Relaxed structures: HfN

Biaxial strain was applied to HfN in the (0001) plane. Positive strain is tensile. The atoms and the rest of the lattice relaxed, so that the only stress is the imposed one.

HfN (P63/mmc), -1% biaxial strain in the (0001) plane, relaxed in PBE (VASP):
{"group": "P6_3/mmc", "cell": {"a": 3.119, "c": 5.462}, "sites": [["Hf", "2c", "1/3", "2/3", 0.25], ["N", "2a", 0, 0, 0]]}

HfN (P63/mmc), -2% biaxial strain in the (0001) plane, relaxed in PBE (VASP):
{"group": "P6_3/mmc", "cell": {"a": 3.087, "c": 5.493}, "sites": [["Hf", "2c", "1/3", "2/3", 0.25], ["N", "2a", 0, 0, 0]]}

HfN (P63/mmc), -3% biaxial strain in the (0001) plane, relaxed in PBE (VASP):
{"group": "P6_3/mmc", "cell": {"a": 3.056, "c": 5.527}, "sites": [["Hf", "2c", "1/3", "2/3", 0.25], ["N", "2a", 0, 0, 0]]}

HfN (P63/mmc), -3% biaxial strain in the (0001) plane, relaxed in r2SCAN (VASP):
{"group": "P6_3/mmc", "cell": {"a": 3.04, "c": 5.496}, "sites": [["Hf", "2c", "1/3", "2/3", 0.25], ["N", "2a", 0, 0, 0]]}

HfN (P63/mmc), -3% biaxial strain in the (0001) plane, other dimensions held, relaxed in PBE (VASP):
{"group": "P6_3/mmc", "cell": {"a": 3.056, "c": 5.437}, "sites": [["Hf", "2c", "1/3", "2/3", 0.25], ["N", "2a", 0, 0, 0]]}
